RbGdZnF6 (P21/m)

The starting structure is that of RbBeYF6 (P21/m), with Y replaced by Gd, and Be replaced by Zn.

VASP relaxed the atoms and the lattice in PBE+U, with PBE PAW potentials (F, Zn, Rb_sv, Gd), a 520 eV cutoff, Gaussian smearing of 0.05 eV, U = 6 eV on Gd f and 4×4×3 k-points along the computed cell's own vectors. The spins are collinear and spin–orbit coupling is left out, so no moment has an orbital part. An atom's moment is the part within a sphere round it, so the atoms' moments needn't add up to the cell's. In a test, a search of spin orders like the one below ended with antiparallel spins for three in four known antiferromagnets, and with parallel ones for seven in eight ferromagnets.

Computing times, on virtual CPUs of a shared server
Method | k-points | Work | Runs | Total CPU time
PBE+U (VASP) | 4×4×3 | 1 cell of 18 atoms, relaxed | 10 | 20 h
A total includes any relaxation, mostly from another method's geometry, and further runs for band edges, spin states, other properties or references, whose cells and meshes can differ.

The PBE+U formation energy is against the pure elements, each relaxed by the same method. It includes the fitted corrections of Wang et al. (2021) that the Materials Project uses: −0.462 eV for each F. In a test on known compounds, such values lay typically 0.05 eV per atom from measured enthalpies, and over 0.18 in one case of ten. It doesn't show whether the crystal is stable against other compounds.

The crystal is monoclinic, P21/m (No. 11), with a = 6.851 Å, b = 6.212 Å, c = 7.533 Å, β = 112.7°. These and the sites are of the conventional cell, and the computed one has 18 atoms.

Element | Site | Position | Spin moment in PBE+U (μB)
F | 4f | 0.7857, 0.0172, 0.3773 | 0.00
F | 2e | 0.5116, 1/4, 0.5875 | 0.00
F | 4f | 0.3383, 0.5014, 0.0494 | −0.01
F | 2e | 0.0055, 1/4, 0.7838 | 0.00
Zn | 2e | 0.2356, 3/4, 0.4607 | 0.00
Rb | 2e | 0.0545, 1/4, 0.1918 | 0.00
Gd | 2e | 0.3848, 1/4, 0.8361 | 6.84

Net spin moment of the 18-atom cell: PBE+U gives 14.00 μB
Formation energy: PBE+U gives −3.506 eV/atom
Volume: PBE+U gives 16.43 Å³ per atom

In PBE+U the state given has parallel spins, and a gap at the computed k-points. Its spins started with sizes of 7 μB on Gd. The crystal was first relaxed from a start with parallel spins, and one other pattern of signs was then tried at that geometry. The first state is the one given. The other had antiparallel spins that cancel, and lay within 1 meV per atom of Gd of it, above or below. So small a difference leaves the true order open. The relaxation kept the symmetry of the atoms and their starting spins. Any distortions of under 0.02 Å were then averaged out.